Relaxed structures: MgTa2O6

In MgTa2O6, one Mg atom in 4 was replaced by Ni or Sn. All runs used one cell of 36 atoms, in which the atoms and the lattice relaxed.

Ni substituting for Mg in MgTa2O6 (P42/mnm), 1 in 4, spin-polarized, relaxed in HSE06:
{"group": "Immm", "cell": {"a": 6.673, "b": 6.689, "c": 18.33}, "sites": [["Mg", "2c", 0, 0, 0.5], ["Mg", "4j", 0, 0.5, 0.2498], ["Ni", "2a", 0, 0, 0], ["O", "4e", 0.1891, 0.5, 0.5], ["O", "4f", 0.1888, 0.5, 0], ["O", "8l", 0, 0.188, 0.2495], ["O", "8l", 0, 0.2026, 0.4117], ["O", "8l", 0, 0.203, 0.0874], ["O", "8m", 0.2022, 0.5, 0.162], ["O", "8m", 0.2025, 0.5, 0.338], ["Ta", "4i", 0, 0, 0.1653], ["Ta", "4i", 0, 0, 0.3337], ["Ta", "4j", 0, 0.5, 0.0837], ["Ta", "4j", 0, 0.5, 0.4159]]}

Ni substituting for Mg in MgTa2O6 (P42/mnm), 1 in 4, spin-polarized, relaxed in PBEsol:
{"group": "Immm", "cell": {"a": 6.672, "b": 6.694, "c": 18.267}, "sites": [["Mg", "2c", 0, 0, 0.5], ["Mg", "4j", 0, 0.5, 0.2499], ["Ni", "2a", 0, 0, 0], ["O", "4e", 0.1922, 0.5, 0.5], ["O", "4f", 0.1906, 0.5, 0], ["O", "8l", 0, 0.1891, 0.249], ["O", "8l", 0, 0.2026, 0.0858], ["O", "8l", 0, 0.2028, 0.4116], ["O", "8m", 0.2021, 0.5, 0.1622], ["O", "8m", 0.2026, 0.5, 0.3379], ["Ta", "4i", 0, 0, 0.1644], ["Ta", "4i", 0, 0, 0.3332], ["Ta", "4j", 0, 0.5, 0.0835], ["Ta", "4j", 0, 0.5, 0.4161]]}

Ni substituting for Mg in MgTa2O6 (P42/mnm), 1 in 4, spin-polarized, relaxed in r2SCAN:
{"group": "Immm", "cell": {"a": 6.673, "b": 6.69, "c": 18.331}, "sites": [["Mg", "2c", 0, 0, 0.5], ["Mg", "4j", 0, 0.5, 0.2498], ["Ni", "2a", 0, 0, 0], ["O", "4e", 0.1908, 0.5, 0.5], ["O", "4f", 0.1901, 0.5, 0], ["O", "8l", 0, 0.1891, 0.2494], ["O", "8l", 0, 0.2025, 0.4119], ["O", "8l", 0, 0.2027, 0.0867], ["O", "8m", 0.202, 0.5, 0.1623], ["O", "8m", 0.2023, 0.5, 0.3377], ["Ta", "4i", 0, 0, 0.1651], ["Ta", "4i", 0, 0, 0.3336], ["Ta", "4j", 0, 0.5, 0.0836], ["Ta", "4j", 0, 0.5, 0.416]]}

Sn substituting for Mg in MgTa2O6 (P42/mnm), 1 in 4, relaxed in HSE06:
{"group": "Immm", "cell": {"a": 6.73, "b": 6.778, "c": 18.682}, "sites": [["Mg", "2c", 0, 0, 0.5], ["Mg", "4j", 0, 0.5, 0.2502], ["O", "4g", 0, 0.3258, 0], ["O", "4h", 0, 0.3174, 0.5], ["O", "8l", 0, 0.294, 0.3388], ["O", "8l", 0, 0.2963, 0.1614], ["O", "8m", 0.1881, 0, 0.2543], ["O", "8m", 0.2028, 0, 0.413], ["O", "8m", 0.211, 0, 0.1004], ["Sn", "2a", 0, 0, 0], ["Ta", "4i", 0, 0, 0.1728], ["Ta", "4i", 0, 0, 0.3371], ["Ta", "4j", 0, 0.5, 0.0858], ["Ta", "4j", 0, 0.5, 0.4145]]}

Sn substituting for Mg in MgTa2O6 (P42/mnm), 1 in 4, relaxed in PBEsol:
{"group": "Immm", "cell": {"a": 6.727, "b": 6.772, "c": 18.655}, "sites": [["Mg", "2c", 0, 0, 0.5], ["Mg", "4j", 0, 0.5, 0.2503], ["O", "4g", 0, 0.3235, 0], ["O", "4h", 0, 0.3155, 0.5], ["O", "8l", 0, 0.2944, 0.3388], ["O", "8l", 0, 0.2959, 0.1618], ["O", "8m", 0.1899, 0, 0.2543], ["O", "8m", 0.203, 0, 0.4132], ["O", "8m", 0.2096, 0, 0.0991], ["Sn", "2a", 0, 0, 0], ["Ta", "4i", 0, 0, 0.173], ["Ta", "4i", 0, 0, 0.337], ["Ta", "4j", 0, 0.5, 0.0857], ["Ta", "4j", 0, 0.5, 0.4148]]}

Sn substituting for Mg in MgTa2O6 (P42/mnm), 1 in 4, relaxed in r2SCAN:
{"group": "Immm", "cell": {"a": 6.724, "b": 6.771, "c": 18.695}, "sites": [["Mg", "2c", 0, 0, 0.5], ["Mg", "4j", 0, 0.5, 0.2502], ["O", "4g", 0, 0.3238, 0], ["O", "4h", 0, 0.3158, 0.5], ["O", "8l", 0, 0.2947, 0.3385], ["O", "8l", 0, 0.2963, 0.1619], ["O", "8m", 0.1896, 0, 0.2543], ["O", "8m", 0.2026, 0, 0.4133], ["O", "8m", 0.2095, 0, 0.099], ["Sn", "2a", 0, 0, 0], ["Ta", "4i", 0, 0, 0.173], ["Ta", "4i", 0, 0, 0.337], ["Ta", "4j", 0, 0.5, 0.0857], ["Ta", "4j", 0, 0.5, 0.4146]]}
